Ba3SrNi2H8 (Amm2)

This crystal was derived from Sr2PtH4 (I4/mmm) by replacing Pt by Ni, then replacing 75% of the Sr by Ba in an ordered pattern.

How was it computed?
HSE06: hybrid DFT (VASP), gave the structure
r2SCAN: meta-GGA DFT (VASP), relaxed for itself
PET-OMat-S: machine-learned potential, relaxed for itself

Computing times, on virtual CPUs of a shared AMD EPYC server
Method | k-points | One run
HSE06 (VASP) | 3×3×3 | 7.6 min on 16 CPUs
r2SCAN (VASP) | 5×5×5 | 4.4 min on 8 CPUs
PET-OMat-S | n/a | under 1 s on 1 CPU
One run is the wall time to compute the 14-atom cell from scratch, at fixed geometry with those k-points, plus any analysis of its bands, orbitals and charges, which differs between methods. Semilocal runs correct the energies, forces and stresses of HSE06 (VASP) for a coarse k-mesh, and a single run's time leaves them out.

The properties listed below are for a state with no moment on Ni. The HSE06 k-mesh is coarse, which can put its gap about 0.05 eV off.

Where are the atoms?
data_Ba3SrNi2H8
_symmetry_space_group_name_H-M 'Amm2'
_symmetry_Int_Tables_number 38
_cell_length_a 5.609
_cell_length_b 5.605
_cell_length_c 14.627
_cell_angle_alpha 90
_cell_angle_beta 90
_cell_angle_gamma 90
loop_
_atom_site_label
_atom_site_fract_x
_atom_site_fract_y
_atom_site_fract_z
H1 0.2541 0.2532 0.2525
H2 0 0 0.8936
H3 0.5 0 0.3932
H4 0.5 0 0.6051
H5 0 0 0.1057
Ba1 0 0 0.6416
Ba2 0.5 0 0.1389
Sr1 0.5 0 0.8509
Ba3 0 0 0.3632
Ni1 0 0 0.9992
Ni2 0.5 0 0.4987

What does the calculation predict?
Property | HSE06 | r2SCAN | PET-OMat-S
Band gap (eV) | 0.90 | 0.59 | n/a
Formation energy (eV/atom) | −0.442 | −0.435 | −0.359
Volume per atom (Å³) | 16.42 | 16.38 | 16.88
Bulk modulus (GPa) | n/a | n/a | 30
Harmonic-mean electron mass (m_e) | n/a | 0.548 | n/a

In HSE06 the valence edge is mainly Ni d.

What is known of its stability?
At 0 K, PET-OMat-S finds no imaginary vibration in a supercell of 56 atoms. Its HSE06 energy of mixing from Sr2NiH4 and Ba2NiH4 in the I4/mmm structure is +6 meV/atom.